Relaxed structures: Ga3AlPN3

A uniaxial stress strained Ga3AlPN3 along [100]. Positive strain is tensile. Indices refer to the conventional cell of the ordered crystal (Pm). The atoms and the rest of the lattice relaxed, so that the only stress is the imposed one.

Ga3AlPN3 (Pm), relaxed in SG4 (VASP):
{"group": "Pm", "cell": {"a": 5.412, "b": 3.308, "c": 5.793, "beta": 90.49}, "sites": [["Al", "1a", 0.0109, 0, 0.1675], ["Ga", "1a", 0.5192, 0, 0.871], ["Ga", "1b", 0.5176, 0.5, 0.2985], ["Ga", "1b", 0.9481, 0.5, 0.6673], ["N", "1a", 0.3697, 0, 0.17], ["N", "1a", 0.8771, 0, 0.8532], ["N", "1b", 0.8845, 0.5, 0.3139], ["P", "1b", 0.3689, 0.5, 0.6586]]}

Ga3AlPN3 (Pm), relaxed in HISS (our DFT code):
{"group": "Pm", "cell": {"a": 5.397, "b": 3.298, "c": 5.772, "beta": 90.44}, "sites": [["Al", "1a", 0.0103, 0, 0.1668], ["Ga", "1a", 0.5195, 0, 0.8703], ["Ga", "1b", 0.5161, 0.5, 0.2994], ["Ga", "1b", 0.9507, 0.5, 0.6676], ["N", "1a", 0.3711, 0, 0.1688], ["N", "1a", 0.8759, 0, 0.8518], ["N", "1b", 0.8827, 0.5, 0.3153], ["P", "1b", 0.3696, 0.5, 0.6599]]}

Ga3AlPN3 (Pm), -1.6% uniaxial strain along [100], relaxed in r2SCAN (our DFT code):
{"group": "Pm", "cell": {"a": 5.339, "b": 3.33, "c": 5.828, "beta": 90.42}, "sites": [["Al", "1a", 0.009, 0, 0.1672], ["Ga", "1a", 0.5167, 0, 0.8704], ["Ga", "1b", 0.5156, 0.5, 0.2986], ["Ga", "1b", 0.9488, 0.5, 0.6681], ["N", "1a", 0.3703, 0, 0.1695], ["N", "1a", 0.8783, 0, 0.8537], ["N", "1b", 0.8853, 0.5, 0.3133], ["P", "1b", 0.3721, 0.5, 0.6591]]}

Ga3AlPN3 (Pm), -1.6% uniaxial strain along [100], relaxed in PBEsol (our DFT code):
{"group": "Pm", "cell": {"a": 5.34, "b": 3.325, "c": 5.829, "beta": 90.48}, "sites": [["Al", "1a", 0.0094, 0, 0.1676], ["Ga", "1a", 0.5169, 0, 0.871], ["Ga", "1b", 0.5165, 0.5, 0.2982], ["Ga", "1b", 0.9469, 0.5, 0.6678], ["N", "1a", 0.3709, 0, 0.17], ["N", "1a", 0.8786, 0, 0.8534], ["N", "1b", 0.8857, 0.5, 0.3139], ["P", "1b", 0.3711, 0.5, 0.6583]]}

Ga3AlPN3 (Pm), -1.6% uniaxial strain along [100], relaxed in HISS (our DFT code):
{"group": "Pm", "cell": {"a": 5.31, "b": 3.307, "c": 5.795, "beta": 90.47}, "sites": [["Al", "1a", 0.0093, 0, 0.167], ["Ga", "1a", 0.5173, 0, 0.8707], ["Ga", "1b", 0.5154, 0.5, 0.2987], ["Ga", "1b", 0.9485, 0.5, 0.6681], ["N", "1a", 0.3719, 0, 0.1691], ["N", "1a", 0.8777, 0, 0.8524], ["N", "1b", 0.8842, 0.5, 0.3148], ["P", "1b", 0.3716, 0.5, 0.6592]]}

Ga3AlPN3 (Pm), -1.6% uniaxial strain along [100], relaxed in HSE06 (our DFT code):
{"group": "Pm", "cell": {"a": 5.336, "b": 3.328, "c": 5.834, "beta": 90.47}, "sites": [["Al", "1a", 0.0093, 0, 0.1671], ["Ga", "1a", 0.517, 0, 0.8711], ["Ga", "1b", 0.5158, 0.5, 0.298], ["Ga", "1b", 0.9475, 0.5, 0.6683], ["N", "1a", 0.3709, 0, 0.1695], ["N", "1a", 0.8784, 0, 0.8535], ["N", "1b", 0.8853, 0.5, 0.3138], ["P", "1b", 0.3719, 0.5, 0.6587]]}

Ga3AlPN3 (Pm), -0.8% uniaxial strain along [100], relaxed in r2SCAN (our DFT code):
{"group": "Pm", "cell": {"a": 5.383, "b": 3.325, "c": 5.816, "beta": 90.41}, "sites": [["Al", "1a", 0.0095, 0, 0.1671], ["Ga", "1a", 0.5178, 0, 0.8703], ["Ga", "1b", 0.516, 0.5, 0.2989], ["Ga", "1b", 0.95, 0.5, 0.6679], ["N", "1a", 0.3698, 0, 0.1694], ["N", "1a", 0.8774, 0, 0.8534], ["N", "1b", 0.8845, 0.5, 0.3136], ["P", "1b", 0.3711, 0.5, 0.6595]]}

Ga3AlPN3 (Pm), -0.8% uniaxial strain along [100], relaxed in PBEsol (our DFT code):
{"group": "Pm", "cell": {"a": 5.383, "b": 3.32, "c": 5.816, "beta": 90.47}, "sites": [["Al", "1a", 0.01, 0, 0.1675], ["Ga", "1a", 0.5181, 0, 0.8708], ["Ga", "1b", 0.517, 0.5, 0.2985], ["Ga", "1b", 0.9481, 0.5, 0.6675], ["N", "1a", 0.3704, 0, 0.1699], ["N", "1a", 0.8776, 0, 0.8531], ["N", "1b", 0.8848, 0.5, 0.3141], ["P", "1b", 0.3701, 0.5, 0.6586]]}

Ga3AlPN3 (Pm), -0.8% uniaxial strain along [100], relaxed in HISS (our DFT code):
{"group": "Pm", "cell": {"a": 5.353, "b": 3.302, "c": 5.783, "beta": 90.45}, "sites": [["Al", "1a", 0.0098, 0, 0.1669], ["Ga", "1a", 0.5184, 0, 0.8705], ["Ga", "1b", 0.5158, 0.5, 0.2991], ["Ga", "1b", 0.9497, 0.5, 0.6678], ["N", "1a", 0.3715, 0, 0.169], ["N", "1a", 0.8768, 0, 0.8521], ["N", "1b", 0.8834, 0.5, 0.3151], ["P", "1b", 0.3706, 0.5, 0.6595]]}

Ga3AlPN3 (Pm), -0.8% uniaxial strain along [100], relaxed in HSE06 (our DFT code):
{"group": "Pm", "cell": {"a": 5.38, "b": 3.324, "c": 5.821, "beta": 90.46}, "sites": [["Al", "1a", 0.0098, 0, 0.167], ["Ga", "1a", 0.5181, 0, 0.8709], ["Ga", "1b", 0.5161, 0.5, 0.2984], ["Ga", "1b", 0.9487, 0.5, 0.668], ["N", "1a", 0.3704, 0, 0.1693], ["N", "1a", 0.8775, 0, 0.8532], ["N", "1b", 0.8845, 0.5, 0.314], ["P", "1b", 0.3708, 0.5, 0.6591]]}

Ga3AlPN3 (Pm), +0.8% uniaxial strain along [100], relaxed in r2SCAN (our DFT code):
{"group": "Pm", "cell": {"a": 5.469, "b": 3.317, "c": 5.794, "beta": 90.38}, "sites": [["Al", "1a", 0.0103, 0, 0.1669], ["Ga", "1a", 0.52, 0, 0.8699], ["Ga", "1b", 0.5165, 0.5, 0.2996], ["Ga", "1b", 0.9521, 0.5, 0.6674], ["N", "1a", 0.369, 0, 0.1691], ["N", "1a", 0.8757, 0, 0.8528], ["N", "1b", 0.8831, 0.5, 0.314], ["P", "1b", 0.3692, 0.5, 0.6603]]}

Ga3AlPN3 (Pm), +0.8% uniaxial strain along [100], relaxed in PBEsol (our DFT code):
{"group": "Pm", "cell": {"a": 5.47, "b": 3.312, "c": 5.791, "beta": 90.44}, "sites": [["Al", "1a", 0.011, 0, 0.1673], ["Ga", "1a", 0.5203, 0, 0.8704], ["Ga", "1b", 0.5176, 0.5, 0.2992], ["Ga", "1b", 0.9504, 0.5, 0.6671], ["N", "1a", 0.3695, 0, 0.1696], ["N", "1a", 0.8759, 0, 0.8525], ["N", "1b", 0.8833, 0.5, 0.3144], ["P", "1b", 0.3682, 0.5, 0.6595]]}

Ga3AlPN3 (Pm), +0.8% uniaxial strain along [100], relaxed in HISS (our DFT code):
{"group": "Pm", "cell": {"a": 5.439, "b": 3.294, "c": 5.762, "beta": 90.43}, "sites": [["Al", "1a", 0.0106, 0, 0.1667], ["Ga", "1a", 0.5206, 0, 0.8702], ["Ga", "1b", 0.5164, 0.5, 0.2998], ["Ga", "1b", 0.9517, 0.5, 0.6674], ["N", "1a", 0.3709, 0, 0.1687], ["N", "1a", 0.8751, 0, 0.8515], ["N", "1b", 0.882, 0.5, 0.3154], ["P", "1b", 0.3687, 0.5, 0.6603]]}

Ga3AlPN3 (Pm), +0.8% uniaxial strain along [100], relaxed in HSE06 (our DFT code):
{"group": "Pm", "cell": {"a": 5.467, "b": 3.315, "c": 5.798, "beta": 90.43}, "sites": [["Al", "1a", 0.0107, 0, 0.1667], ["Ga", "1a", 0.5203, 0, 0.8706], ["Ga", "1b", 0.5167, 0.5, 0.2991], ["Ga", "1b", 0.9508, 0.5, 0.6676], ["N", "1a", 0.3697, 0, 0.1691], ["N", "1a", 0.8758, 0, 0.8526], ["N", "1b", 0.8831, 0.5, 0.3144], ["P", "1b", 0.369, 0.5, 0.6599]]}

Ga3AlPN3 (Pm), +1.6% uniaxial strain along [100], relaxed in r2SCAN (our DFT code):
{"group": "Pm", "cell": {"a": 5.513, "b": 3.313, "c": 5.783, "beta": 90.36}, "sites": [["Al", "1a", 0.0106, 0, 0.1668], ["Ga", "1a", 0.521, 0, 0.8697], ["Ga", "1b", 0.5167, 0.5, 0.3], ["Ga", "1b", 0.953, 0.5, 0.6672], ["N", "1a", 0.3688, 0, 0.1689], ["N", "1a", 0.8749, 0, 0.8525], ["N", "1b", 0.8826, 0.5, 0.3142], ["P", "1b", 0.3684, 0.5, 0.6607]]}

Ga3AlPN3 (Pm), +1.6% uniaxial strain along [100], relaxed in PBEsol (our DFT code):
{"group": "Pm", "cell": {"a": 5.513, "b": 3.309, "c": 5.778, "beta": 90.43}, "sites": [["Al", "1a", 0.0113, 0, 0.1673], ["Ga", "1a", 0.5213, 0, 0.8701], ["Ga", "1b", 0.5177, 0.5, 0.2995], ["Ga", "1b", 0.9514, 0.5, 0.6669], ["N", "1a", 0.3692, 0, 0.1695], ["N", "1a", 0.8751, 0, 0.8522], ["N", "1b", 0.8826, 0.5, 0.3146], ["P", "1b", 0.3673, 0.5, 0.6599]]}

Ga3AlPN3 (Pm), +1.6% uniaxial strain along [100], relaxed in SG4 (VASP):
{"group": "Pm", "cell": {"a": 5.499, "b": 3.3, "c": 5.77, "beta": 90.46}, "sites": [["Al", "1a", 0.0117, 0, 0.1673], ["Ga", "1a", 0.5214, 0, 0.8706], ["Ga", "1b", 0.5182, 0.5, 0.2992], ["Ga", "1b", 0.9503, 0.5, 0.6669], ["N", "1a", 0.3689, 0, 0.1697], ["N", "1a", 0.8754, 0, 0.8526], ["N", "1b", 0.8831, 0.5, 0.3142], ["P", "1b", 0.367, 0.5, 0.6595]]}

Ga3AlPN3 (Pm), +1.6% uniaxial strain along [100], relaxed in HISS (our DFT code):
{"group": "Pm", "cell": {"a": 5.483, "b": 3.289, "c": 5.752, "beta": 90.41}, "sites": [["Al", "1a", 0.0108, 0, 0.1665], ["Ga", "1a", 0.5216, 0, 0.87], ["Ga", "1b", 0.5166, 0.5, 0.3001], ["Ga", "1b", 0.9526, 0.5, 0.6672], ["N", "1a", 0.3707, 0, 0.1685], ["N", "1a", 0.8743, 0, 0.8513], ["N", "1b", 0.8815, 0.5, 0.3156], ["P", "1b", 0.3679, 0.5, 0.6607]]}

Ga3AlPN3 (Pm), +1.6% uniaxial strain along [100], relaxed in HSE06 (our DFT code):
{"group": "Pm", "cell": {"a": 5.51, "b": 3.311, "c": 5.788, "beta": 90.42}, "sites": [["Al", "1a", 0.011, 0, 0.1666], ["Ga", "1a", 0.5214, 0, 0.8704], ["Ga", "1b", 0.5169, 0.5, 0.2995], ["Ga", "1b", 0.9517, 0.5, 0.6673], ["N", "1a", 0.3694, 0, 0.1689], ["N", "1a", 0.875, 0, 0.8524], ["N", "1b", 0.8825, 0.5, 0.3146], ["P", "1b", 0.3681, 0.5, 0.6603]]}

Ga3AlPN3 (Pm), +1.6% uniaxial strain along [100], other dimensions held, relaxed in r2SCAN (our DFT code):
{"group": "Pm", "cell": {"a": 5.513, "b": 3.321, "c": 5.804, "beta": 90.4}, "sites": [["Al", "1a", 0.0104, 0, 0.1668], ["Ga", "1a", 0.5206, 0, 0.8697], ["Ga", "1b", 0.5165, 0.5, 0.2999], ["Ga", "1b", 0.9531, 0.5, 0.6675], ["N", "1a", 0.369, 0, 0.1687], ["N", "1a", 0.875, 0, 0.8527], ["N", "1b", 0.8826, 0.5, 0.3142], ["P", "1b", 0.3689, 0.5, 0.6605]]}

Ga3AlPN3 (Pm), +1.6% uniaxial strain along [100], other dimensions held, relaxed in PBEsol (our DFT code):
{"group": "Pm", "cell": {"a": 5.513, "b": 3.316, "c": 5.803, "beta": 90.46}, "sites": [["Al", "1a", 0.011, 0, 0.1672], ["Ga", "1a", 0.5209, 0, 0.8702], ["Ga", "1b", 0.5176, 0.5, 0.2995], ["Ga", "1b", 0.9514, 0.5, 0.6672], ["N", "1a", 0.3695, 0, 0.1691], ["N", "1a", 0.8751, 0, 0.8524], ["N", "1b", 0.8828, 0.5, 0.3147], ["P", "1b", 0.3678, 0.5, 0.6596]]}

Ga3AlPN3 (Pm), +1.6% uniaxial strain along [100], other dimensions held, relaxed in HISS (our DFT code):
{"group": "Pm", "cell": {"a": 5.483, "b": 3.298, "c": 5.772, "beta": 90.45}, "sites": [["Al", "1a", 0.0106, 0, 0.1666], ["Ga", "1a", 0.5212, 0, 0.87], ["Ga", "1b", 0.5164, 0.5, 0.3001], ["Ga", "1b", 0.9526, 0.5, 0.6675], ["N", "1a", 0.3709, 0, 0.1683], ["N", "1a", 0.8744, 0, 0.8514], ["N", "1b", 0.8815, 0.5, 0.3156], ["P", "1b", 0.3684, 0.5, 0.6605]]}

Ga3AlPN3 (Pm), +1.6% uniaxial strain along [100], other dimensions held, relaxed in HSE06 (our DFT code):
{"group": "Pm", "cell": {"a": 5.51, "b": 3.32, "c": 5.809, "beta": 90.45}, "sites": [["Al", "1a", 0.0107, 0, 0.1666], ["Ga", "1a", 0.521, 0, 0.8704], ["Ga", "1b", 0.5167, 0.5, 0.2994], ["Ga", "1b", 0.9518, 0.5, 0.6677], ["N", "1a", 0.3696, 0, 0.1686], ["N", "1a", 0.8751, 0, 0.8525], ["N", "1b", 0.8825, 0.5, 0.3146], ["P", "1b", 0.3686, 0.5, 0.6601]]}
